Relaxed structures: WSCl4

In WSCl4, every S atom was replaced by O, Se or Te. Each began in the structure of WSCl4, and the atoms and the lattice relaxed within its symmetry.

WSCl4 (P-1), relaxed in r2SCAN+D3(BJ)-ATM (our DFT code):
{"group": "P-1", "cell": {"a": 6.094, "b": 6.957, "c": 8.235, "alpha": 75.98, "beta": 68.73, "gamma": 85.74}, "sites": [["Cl", "2i", 0.0791, 0.2324, 0.0307], ["Cl", "2i", 0.1218, 0.1577, 0.5792], ["Cl", "2i", 0.2475, 0.656, 0.6046], ["Cl", "2i", 0.4481, 0.0481, 0.2149], ["S", "2i", 0.3099, 0.5327, 0.2037], ["W", "2i", 0.1394, 0.2589, 0.2825]]}

WSCl4 (P-1), relaxed in rev-vdW-DF2 (CP2K):
{"group": "P-1", "cell": {"a": 6.052, "b": 6.859, "c": 8.195, "alpha": 75.88, "beta": 68.42, "gamma": 86.22}, "sites": [["Cl", "2i", 0.0784, 0.2342, 0.0257], ["Cl", "2i", 0.1185, 0.153, 0.5845], ["Cl", "2i", 0.255, 0.6564, 0.6016], ["Cl", "2i", 0.4523, 0.0459, 0.2125], ["S", "2i", 0.3103, 0.5351, 0.2049], ["W", "2i", 0.1349, 0.2539, 0.2828]]}

WOCl4 (P-1), relaxed in r2SCAN+D3(BJ) (our DFT code):
{"group": "P-1", "cell": {"a": 6.149, "b": 6.97, "c": 7.308, "alpha": 103.39, "beta": 93.75, "gamma": 106.65}, "sites": [["Cl", "2i", 0.1406, 0.9855, 0.7212], ["Cl", "2i", 0.157, 0.4422, 0.6919], ["Cl", "2i", 0.3155, 0.3829, 0.1333], ["Cl", "2i", 0.3223, 0.8359, 0.117], ["O", "2i", 0.4956, 0.2349, 0.5131], ["W", "2i", 0.425, 0.281, 0.7326]]}

WOCl4 (P-1), relaxed in rVV10 (our DFT code):
{"group": "P-1", "cell": {"a": 6.122, "b": 6.99, "c": 7.197, "alpha": 103.25, "beta": 93.03, "gamma": 106.76}, "sites": [["Cl", "2i", 0.1356, 0.9812, 0.7214], ["Cl", "2i", 0.1533, 0.4422, 0.6884], ["Cl", "2i", 0.3111, 0.3818, 0.1384], ["Cl", "2i", 0.3189, 0.8374, 0.1157], ["O", "2i", 0.4978, 0.2311, 0.503], ["W", "2i", 0.4245, 0.2788, 0.7296]]}

WOCl4 (P-1), relaxed in r2SCAN+D3(BJ)-ATM (our DFT code):
{"group": "P-1", "cell": {"a": 6.175, "b": 7.004, "c": 7.331, "alpha": 103.44, "beta": 93.73, "gamma": 106.67}, "sites": [["Cl", "2i", 0.1415, 0.9872, 0.7222], ["Cl", "2i", 0.1583, 0.4414, 0.6921], ["Cl", "2i", 0.3162, 0.3844, 0.1339], ["Cl", "2i", 0.3235, 0.8351, 0.1167], ["O", "2i", 0.4955, 0.2342, 0.514], ["W", "2i", 0.4253, 0.281, 0.7328]]}

WOCl4 (P-1), relaxed in HSE06+D3(BJ) (our DFT code):
{"group": "P-1", "cell": {"a": 6.097, "b": 6.868, "c": 7.348, "alpha": 103.21, "beta": 94.47, "gamma": 106.45}, "sites": [["Cl", "2i", 0.1394, 0.9824, 0.7191], ["Cl", "2i", 0.1553, 0.4461, 0.6946], ["Cl", "2i", 0.3155, 0.3783, 0.1277], ["Cl", "2i", 0.3197, 0.8365, 0.1175], ["O", "2i", 0.4942, 0.239, 0.5179], ["W", "2i", 0.424, 0.2819, 0.7343]]}

WSeCl4 (P-1), relaxed in rVV10 (our DFT code):
{"group": "P-1", "cell": {"a": 6.053, "b": 6.968, "c": 8.206, "alpha": 76.58, "beta": 69.51, "gamma": 84.85}, "sites": [["Cl", "2i", 0.0693, 0.2277, 0.027], ["Cl", "2i", 0.125, 0.1552, 0.5831], ["Cl", "2i", 0.2566, 0.6515, 0.6028], ["Cl", "2i", 0.4505, 0.0347, 0.215], ["Se", "2i", 0.3204, 0.542, 0.1991], ["W", "2i", 0.1343, 0.251, 0.2833]]}

WSeCl4 (P-1), relaxed in r2SCAN+D3(BJ)-ATM (our DFT code):
{"group": "P-1", "cell": {"a": 6.126, "b": 7.016, "c": 8.302, "alpha": 76.06, "beta": 69.31, "gamma": 85.07}, "sites": [["Cl", "2i", 0.0733, 0.227, 0.0356], ["Cl", "2i", 0.1234, 0.1566, 0.5776], ["Cl", "2i", 0.2467, 0.6555, 0.6056], ["Cl", "2i", 0.4434, 0.0419, 0.219], ["Se", "2i", 0.3166, 0.5405, 0.2001], ["W", "2i", 0.1364, 0.2542, 0.2846]]}

WSeCl4 (P-1), relaxed in HSE06+D3(BJ) (our DFT code):
{"group": "P-1", "cell": {"a": 6.012, "b": 6.872, "c": 8.178, "alpha": 75.98, "beta": 69.24, "gamma": 85.27}, "sites": [["Cl", "2i", 0.072, 0.2286, 0.0311], ["Cl", "2i", 0.1218, 0.1526, 0.5816], ["Cl", "2i", 0.2526, 0.6534, 0.6039], ["Cl", "2i", 0.4477, 0.0393, 0.2173], ["Se", "2i", 0.3182, 0.5422, 0.2006], ["W", "2i", 0.1345, 0.2521, 0.284]]}

WTeCl4 (P-1), relaxed in rVV10 (our DFT code):
{"group": "P-1", "cell": {"a": 6.092, "b": 7.12, "c": 8.345, "alpha": 77.01, "beta": 69.7, "gamma": 83.48}, "sites": [["Cl", "2i", 0.0583, 0.2191, 0.0358], ["Cl", "2i", 0.1263, 0.1503, 0.5818], ["Cl", "2i", 0.2602, 0.6524, 0.5974], ["Cl", "2i", 0.4464, 0.0244, 0.2184], ["Te", "2i", 0.332, 0.5462, 0.1922], ["W", "2i", 0.1266, 0.238, 0.2885]]}

WTeCl4 (P-1), relaxed in r2SCAN+D3(BJ)-ATM (our DFT code):
{"group": "P-1", "cell": {"a": 6.098, "b": 7.153, "c": 8.471, "alpha": 98.55, "beta": 109.87, "gamma": 97.25}, "sites": [["Cl", "2i", 0.1061, 0.781, 0.0527], ["Cl", "2i", 0.1535, 0.6529, 0.4091], ["Cl", "2i", 0.2976, 0.1467, 0.4279], ["Cl", "2i", 0.3408, 0.021, 0.7827], ["Te", "2i", 0.4719, 0.536, 0.8113], ["W", "2i", 0.4198, 0.7636, 0.291]]}

WTeCl4 (P-1), relaxed in HSE06+D3(BJ) (our DFT code):
{"group": "P-1", "cell": {"a": 5.993, "b": 6.996, "c": 8.26, "alpha": 76.46, "beta": 68.94, "gamma": 83.9}, "sites": [["Cl", "2i", 0.0584, 0.2231, 0.0371], ["Cl", "2i", 0.1227, 0.144, 0.5828], ["Cl", "2i", 0.2604, 0.6538, 0.5945], ["Cl", "2i", 0.446, 0.0257, 0.2171], ["Te", "2i", 0.3351, 0.5427, 0.193], ["W", "2i", 0.1265, 0.2365, 0.2887]]}

WTeCl4 (P-1), relaxed in rev-vdW-DF2 (CP2K):
{"group": "P-1", "cell": {"a": 6.075, "b": 7.117, "c": 8.434, "alpha": 99.1, "beta": 110.55, "gamma": 96.65}, "sites": [["Cl", "2i", 0.0983, 0.7817, 0.0438], ["Cl", "2i", 0.1444, 0.6577, 0.4077], ["Cl", "2i", 0.297, 0.1416, 0.4207], ["Cl", "2i", 0.3376, 0.0222, 0.7825], ["Te", "2i", 0.4755, 0.539, 0.8079], ["W", "2i", 0.4131, 0.7695, 0.2909]]}

WSeCl4 (P-1), held on the lattice of WSCl4, relaxed in r2SCAN+D3(BJ) (our DFT code):
{"group": "P-1", "cell": {"a": 6.067, "b": 6.922, "c": 8.2, "alpha": 76.01, "beta": 68.71, "gamma": 85.84}, "sites": [["Cl", "2i", 0.0757, 0.2292, 0.0295], ["Cl", "2i", 0.1198, 0.1535, 0.5824], ["Cl", "2i", 0.2528, 0.6574, 0.6025], ["Cl", "2i", 0.4483, 0.0442, 0.2149], ["Se", "2i", 0.318, 0.5444, 0.1998], ["W", "2i", 0.1344, 0.2525, 0.2839]]}

WSeCl4 (P-1), held on the lattice of WSCl4, relaxed in rVV10 (our DFT code):
{"group": "P-1", "cell": {"a": 6.027, "b": 6.905, "c": 8.149, "alpha": 76.43, "beta": 68.85, "gamma": 85.77}, "sites": [["Cl", "2i", 0.0733, 0.2302, 0.0227], ["Cl", "2i", 0.1215, 0.1539, 0.5865], ["Cl", "2i", 0.2605, 0.6546, 0.6003], ["Cl", "2i", 0.4546, 0.0402, 0.2119], ["Se", "2i", 0.321, 0.5475, 0.1991], ["W", "2i", 0.133, 0.251, 0.2828]]}

WSeCl4 (P-1), held on the lattice of WSCl4, relaxed in r2SCAN+D3(BJ)-ATM (our DFT code):
{"group": "P-1", "cell": {"a": 6.094, "b": 6.957, "c": 8.234, "alpha": 75.98, "beta": 68.73, "gamma": 85.75}, "sites": [["Cl", "2i", 0.0758, 0.2289, 0.0312], ["Cl", "2i", 0.1202, 0.1542, 0.5812], ["Cl", "2i", 0.2509, 0.6579, 0.603], ["Cl", "2i", 0.4468, 0.0448, 0.2157], ["Se", "2i", 0.3174, 0.5436, 0.1999], ["W", "2i", 0.1349, 0.2531, 0.2842]]}

WSeCl4 (P-1), held on the lattice of WSCl4, relaxed in HSE06+D3(BJ) (our DFT code):
{"group": "P-1", "cell": {"a": 6.003, "b": 6.823, "c": 8.142, "alpha": 75.91, "beta": 68.68, "gamma": 85.98}, "sites": [["Cl", "2i", 0.0751, 0.2304, 0.0278], ["Cl", "2i", 0.1188, 0.1511, 0.5842], ["Cl", "2i", 0.2553, 0.6558, 0.6018], ["Cl", "2i", 0.4504, 0.0431, 0.2147], ["Se", "2i", 0.3186, 0.5458, 0.2007], ["W", "2i", 0.1334, 0.2516, 0.2835]]}
